Crystal record: Ti3Fe2Ga (P4/mmm)

The starting structure is a calculated one from the Alexandria database (agm005771369).

r2SCAN: meta-GGA DFT (VASP), gave the structure
HSE06: hybrid DFT (VASP), at the r2SCAN geometry
PBEsol: plane-wave DFT (VASP), relaxed for itself
SevenNet-0: machine-learned potential, relaxed for itself

Computing times, on virtual CPUs of a shared Intel Xeon server
Method | k-points | One run
r2SCAN (VASP) | 13×13×4 | not given
r2SCAN (GPAW) | 13×13×4 | 62 s on 8 CPUs
PBEsol (VASP) | 13×13×4 | not given
rMS-RPBEl (VASP) | 13×13×4 | not given
HSE06 (VASP) | 12×12×4 | not given
SevenNet-0 | n/a | under 1 s on 1 CPU
One run is the wall time to compute the 6-atom cell from scratch, at fixed geometry with those k-points, plus any analysis of its bands, orbitals and charges, which differs between methods. HSE06 (VASP) takes its exact exchange from every second k-point along each axis.

The properties listed below are for a state with no moment on Fe. HSE06 tends to make a metal's bands too wide and its moments too large, so a GGA is often nearer to measurement. The density of states is a broadened average over interpolated bands, and can be 20% or more from the value at the Fermi level itself.

The crystal is tetragonal (P4/mmm). Its primitive cell in POSCAR format:
Ti3Fe2Ga
1.0
2.9367 0 0
0 2.9367 0
0 0 9.4897
Ti Fe Ga
3 2 1
Direct
0 0 0
0 0 0.3098
0 0 0.6902
0.5 0.5 0.1548
0.5 0.5 0.8452
0.5 0.5 0.5

At 0 K, PBEsol finds no imaginary vibration at the zone centre, though SevenNet-0 finds almost no stiffness against one strain.

Property | Method and value
Formation energy (eV/atom) | r2SCAN gives −0.274, PBEsol gives −0.447, SevenNet-0 gives −0.458
Volume per atom (Å³) | r2SCAN gives 13.64, PBEsol gives 13.32, SevenNet-0 gives 14.06
Bulk modulus (GPa) | PBEsol gives 171
Density of states at E_F (states/eV per atom) | r2SCAN gives 0.54, HSE06 gives 0.26, PBEsol gives 0.68
Shear modulus (GPa) | PBEsol gives 72
Debye temperature from elasticity (K) | PBEsol gives 459
Highest phonon at Γ (cm⁻¹) | PBEsol gives 341, SevenNet-0 gives 275

It has no band gap in r2SCAN, and the states at the Fermi level are mainly Ti d and Fe d. It has none in HSE06 either.